Relaxed structures: Al2O3

Hydrostatic pressure was applied to Al2O3. The atoms and the lattice relaxed at each pressure.

Al2O3 (P63/mmc), relaxed in AM05 (Quantum ESPRESSO):
{"group": "P6_3/mmc", "cell": {"a": 3.031, "c": 11.554}, "sites": [["Al", "2a", 0, 0, 0], ["Al", "2c", "1/3", "2/3", 0.25], ["O", "2b", 0, 0, 0.25], ["O", "4f", "1/3", "2/3", 0.0816]]}

Al2O3 (P63/mmc), relaxed in rSCAN (VASP):
{"group": "P6_3/mmc", "cell": {"a": 3.002, "c": 11.491}, "sites": [["Al", "2a", 0, 0, 0], ["Al", "2c", "1/3", "2/3", 0.25], ["O", "2b", 0, 0, 0.25], ["O", "4f", "1/3", "2/3", 0.0817]]}

Al2O3 (P63/mmc), at 4 GPa, relaxed in r2SCAN (VASP):
{"group": "P6_3/mmc", "cell": {"a": 2.992, "c": 11.439}, "sites": [["Al", "2a", 0, 0, 0], ["Al", "2c", "1/3", "2/3", 0.25], ["O", "2b", 0, 0, 0.25], ["O", "4f", "1/3", "2/3", 0.0818]]}

Al2O3 (P63/mmc), at 4 GPa, relaxed in PBEsol (VASP):
{"group": "P6_3/mmc", "cell": {"a": 3.006, "c": 11.431}, "sites": [["Al", "2a", 0, 0, 0], ["Al", "2c", "1/3", "2/3", 0.25], ["O", "2b", 0, 0, 0.25], ["O", "4f", "1/3", "2/3", 0.0817]]}

Al2O3 (P63/mmc), at 4 GPa, relaxed in AM05 (Quantum ESPRESSO):
{"group": "P6_3/mmc", "cell": {"a": 3.015, "c": 11.472}, "sites": [["Al", "2a", 0, 0, 0], ["Al", "2c", "1/3", "2/3", 0.25], ["O", "2b", 0, 0, 0.25], ["O", "4f", "1/3", "2/3", 0.0817]]}

Al2O3 (P63/mmc), at 4 GPa, relaxed in rSCAN (VASP):
{"group": "P6_3/mmc", "cell": {"a": 2.987, "c": 11.416}, "sites": [["Al", "2a", 0, 0, 0], ["Al", "2c", "1/3", "2/3", 0.25], ["O", "2b", 0, 0, 0.25], ["O", "4f", "1/3", "2/3", 0.0818]]}

Al2O3 (P63/mmc), at 4 GPa, relaxed in LDA (SIESTA):
{"group": "P6_3/mmc", "cell": {"a": 2.982, "c": 11.293}, "sites": [["Al", "2a", 0, 0, 0], ["Al", "2c", "1/3", "2/3", 0.25], ["O", "2b", 0, 0, 0.25], ["O", "4f", "1/3", "2/3", 0.0819]]}

Al2O3 (P63/mmc), at 8 GPa, relaxed in r2SCAN (VASP):
{"group": "P6_3/mmc", "cell": {"a": 2.978, "c": 11.369}, "sites": [["Al", "2a", 0, 0, 0], ["Al", "2c", "1/3", "2/3", 0.25], ["O", "2b", 0, 0, 0.25], ["O", "4f", "1/3", "2/3", 0.0818]]}

Al2O3 (P63/mmc), at 8 GPa, relaxed in PBEsol (VASP):
{"group": "P6_3/mmc", "cell": {"a": 2.992, "c": 11.358}, "sites": [["Al", "2a", 0, 0, 0], ["Al", "2c", "1/3", "2/3", 0.25], ["O", "2b", 0, 0, 0.25], ["O", "4f", "1/3", "2/3", 0.0818]]}

Al2O3 (P63/mmc), at 8 GPa, relaxed in AM05 (Quantum ESPRESSO):
{"group": "P6_3/mmc", "cell": {"a": 3.0, "c": 11.396}, "sites": [["Al", "2a", 0, 0, 0], ["Al", "2c", "1/3", "2/3", 0.25], ["O", "2b", 0, 0, 0.25], ["O", "4f", "1/3", "2/3", 0.0818]]}

Al2O3 (P63/mmc), at 8 GPa, relaxed in rSCAN (VASP):
{"group": "P6_3/mmc", "cell": {"a": 2.974, "c": 11.347}, "sites": [["Al", "2a", 0, 0, 0], ["Al", "2c", "1/3", "2/3", 0.25], ["O", "2b", 0, 0, 0.25], ["O", "4f", "1/3", "2/3", 0.0818]]}

Al2O3 (P63/mmc), at 8 GPa, relaxed in LDA (SIESTA):
{"group": "P6_3/mmc", "cell": {"a": 2.968, "c": 11.23}, "sites": [["Al", "2a", 0, 0, 0], ["Al", "2c", "1/3", "2/3", 0.25], ["O", "2b", 0, 0, 0.25], ["O", "4f", "1/3", "2/3", 0.082]]}

Al2O3 (P63/mmc), at 12 GPa, relaxed in r2SCAN (VASP):
{"group": "P6_3/mmc", "cell": {"a": 2.965, "c": 11.303}, "sites": [["Al", "2a", 0, 0, 0], ["Al", "2c", "1/3", "2/3", 0.25], ["O", "2b", 0, 0, 0.25], ["O", "4f", "1/3", "2/3", 0.0819]]}

Al2O3 (P63/mmc), at 12 GPa, relaxed in PBEsol (VASP):
{"group": "P6_3/mmc", "cell": {"a": 2.978, "c": 11.29}, "sites": [["Al", "2a", 0, 0, 0], ["Al", "2c", "1/3", "2/3", 0.25], ["O", "2b", 0, 0, 0.25], ["O", "4f", "1/3", "2/3", 0.0819]]}

Al2O3 (P63/mmc), at 12 GPa, relaxed in AM05 (Quantum ESPRESSO):
{"group": "P6_3/mmc", "cell": {"a": 2.986, "c": 11.326}, "sites": [["Al", "2a", 0, 0, 0], ["Al", "2c", "1/3", "2/3", 0.25], ["O", "2b", 0, 0, 0.25], ["O", "4f", "1/3", "2/3", 0.0818]]}

Al2O3 (P63/mmc), at 12 GPa, relaxed in rSCAN (VASP):
{"group": "P6_3/mmc", "cell": {"a": 2.961, "c": 11.282}, "sites": [["Al", "2a", 0, 0, 0], ["Al", "2c", "1/3", "2/3", 0.25], ["O", "2b", 0, 0, 0.25], ["O", "4f", "1/3", "2/3", 0.0819]]}

Al2O3 (P63/mmc), at 12 GPa, relaxed in LDA (SIESTA):
{"group": "P6_3/mmc", "cell": {"a": 2.954, "c": 11.165}, "sites": [["Al", "2a", 0, 0, 0], ["Al", "2c", "1/3", "2/3", 0.25], ["O", "2b", 0, 0, 0.25], ["O", "4f", "1/3", "2/3", 0.082]]}
